Relaxed structures: HfSiO4

In HfSiO4, a fraction x of the Si atoms was replaced by Sn. Every composition used one cell of 12 atoms with 2 of these sites, and the atoms and the lattice relaxed.

HfSiO4 (I41/amd), relaxed in LAK (VASP):
{"group": "I4_1/amd", "origin": 2, "cell": {"a": 6.58, "c": 5.997}, "sites": [["Hf", "4b", 0, 0.25, 0.375], ["O", "16h", 0, 0.0654, 0.6952], ["Si", "4a", 0, 0.25, 0.875]]}

HfSnO4 (I41/amd), unstable to distortion according to a learned potential, relaxed in LAK (VASP):
{"group": "I4_1/amd", "origin": 2, "cell": {"a": 6.765, "c": 6.866}, "sites": [["Hf", "4b", 0, 0.25, 0.375], ["O", "16h", 0, 0.0568, 0.6669], ["Sn", "4a", 0, 0.25, 0.875]]}
